Relaxed structures: AlNO4

Films of AlNO4 were cut with (001) or (100) faces. Each has the bulk's composition, and bare surfaces. The in-plane lattice was held at the bulk's, and all atoms relaxed.

AlNO4 (P21), relaxed in PBE+D3 (CP2K):
{"group": "P2_1", "cell": {"a": 4.487, "b": 7.634, "c": 4.513, "beta": 119.78}, "sites": [["Al", "2a", 0.3601, 0.5651, 0.5885], ["N", "2a", 0.3039, 0.9404, 0.7375], ["O", "2a", 0.009, 0.9609, 0.7592], ["O", "2a", 0.2966, 0.7953, 0.5567], ["O", "2a", 0.3352, 0.0846, 0.5622], ["O", "2a", 0.4184, 0.4305, 0.9356]]}

The (001) surface of AlNO4 (P21), 7.9 Å film, relaxed in PBEsol (GPAW):
24
Lattice="7.6199 0 0 0 4.4409 0 0 0 20.3862" pbc="T T F"
O 5.783 2.823 4.438
N 5.873 3.138 5.582
O 6.323 4.247 6.032
O 5.503 2.353 6.582
O 4.369 0.308 7.831
Al 6.002 3.575 7.931
O 2.377 0.718 8.502
O 7.505 4.187 8.469
N 3.604 0.52 8.772
O 5.286 2.728 9.268
Al 0.961 0.218 9.66
O 3.971 0.521 9.976
O 0.161 1.781 10.41
Al 4.771 2.084 10.726
O 1.476 4.015 11.118
N 7.414 1.782 11.614
O 6.187 1.584 11.885
O 3.695 2.556 11.917
Al 2.192 3.167 12.455
O 0.559 1.994 12.555
O 1.693 4.39 13.804
O 2.513 2.496 14.354
N 2.063 3.605 14.804
O 1.973 3.92 15.948

The (001) surface of AlNO4 (P21), 7.9 Å film, relaxed in PBE+D3 (CP2K):
24
Lattice="7.6337 0 0 0 4.4873 0 0 0 20.3862" pbc="T T F"
O 5.804 2.809 4.434
N 5.898 3.149 5.589
O 6.334 4.283 6.031
O 5.543 2.361 6.622
O 4.36 0.294 7.815
Al 6.021 3.594 7.95
O 2.354 0.764 8.498
O 7.51 4.238 8.469
N 3.595 0.54 8.77
O 5.316 2.773 9.301
Al 0.951 0.205 9.655
O 3.974 0.547 9.99
O 0.158 1.779 10.396
Al 4.768 2.121 10.731
O 1.499 4.041 11.086
N 7.412 1.786 11.616
O 6.171 1.562 11.889
O 3.693 2.575 11.917
Al 2.205 3.219 12.436
O 0.543 2.032 12.571
O 1.726 4.452 13.764
O 2.517 2.53 14.355
N 2.081 3.664 14.797
O 1.987 4.005 15.952

The (100) surface of AlNO4 (P21), 11.6 Å film, relaxed in PBEsol (GPAW):
36
Lattice="7.6199 0 0 0 4.5049 0 0 0 22.8606" pbc="T T F"
O 5.665 2.716 6.302
O 3.959 0.364 6.597
O 0.29 2.935 6.751
N 2.984 0.988 7.107
N 6.727 2.358 7.084
O 1.881 0.427 7.153
O 6.766 1.039 7.214
O 3.112 2.165 7.516
Al 4.651 3.42 7.692
Al 0.217 4.316 8.003
O 6.4 3.031 8.351
O 4.063 4.181 9.103
O 0.939 0.052 9.62
O 6.49 0.146 10.391
N 0.106 4.193 10.698
Al 4.703 4.485 10.66
O 0.119 2.837 10.813
O 4.401 1.753 11.024
O 0.591 0.231 11.836
O 3.929 3.651 12.047
Al 0.893 2.004 12.201
N 3.916 2.296 12.162
O 2.68 1.838 12.469
O 4.749 1.932 13.241
O 0.254 2.308 13.758
O 2.59 3.458 14.509
Al 4.027 2.173 14.858
Al 0.841 3.069 15.168
O 6.922 4.324 15.345
O 2.956 0.945 15.646
O 5.691 1.557 15.708
N 6.794 0.996 15.753
N 2.917 4.131 15.776
O 4.1 3.554 16.11
O 0.149 1.62 16.263
O 1.855 3.773 16.559

The (100) surface of AlNO4 (P21), 11.6 Å film, relaxed in PBE+D3 (CP2K):
36
Lattice="7.6337 0 0 0 4.516 0 0 0 22.8606" pbc="T T F"
O 5.656 2.719 6.298
O 3.988 0.375 6.576
O 0.307 2.933 6.747
O 1.874 0.427 7.099
N 2.99 0.999 7.086
N 6.74 2.348 7.085
O 6.774 1.008 7.207
O 3.106 2.184 7.526
Al 4.67 3.435 7.696
Al 0.233 4.313 7.996
O 6.413 3.029 8.364
O 4.079 4.182 9.102
O 0.956 0.045 9.607
O 6.49 0.166 10.393
N 0.099 4.198 10.706
Al 4.7 4.499 10.656
O 0.1 2.822 10.818
O 4.413 1.765 11
O 0.596 0.224 11.861
O 3.917 3.683 12.043
Al 0.884 2.006 12.205
N 3.916 2.307 12.154
O 2.673 1.823 12.467
O 4.773 1.944 13.253
O 0.262 2.323 13.759
O 2.596 3.476 14.496
Al 4.05 2.192 14.865
Al 0.853 3.07 15.165
O 6.923 4.321 15.334
O 2.957 0.981 15.654
N 6.807 0.99 15.775
O 5.69 1.562 15.762
N 2.923 4.157 15.775
O 4.123 3.572 16.113
O 0.171 1.614 16.284
O 1.84 3.786 16.563
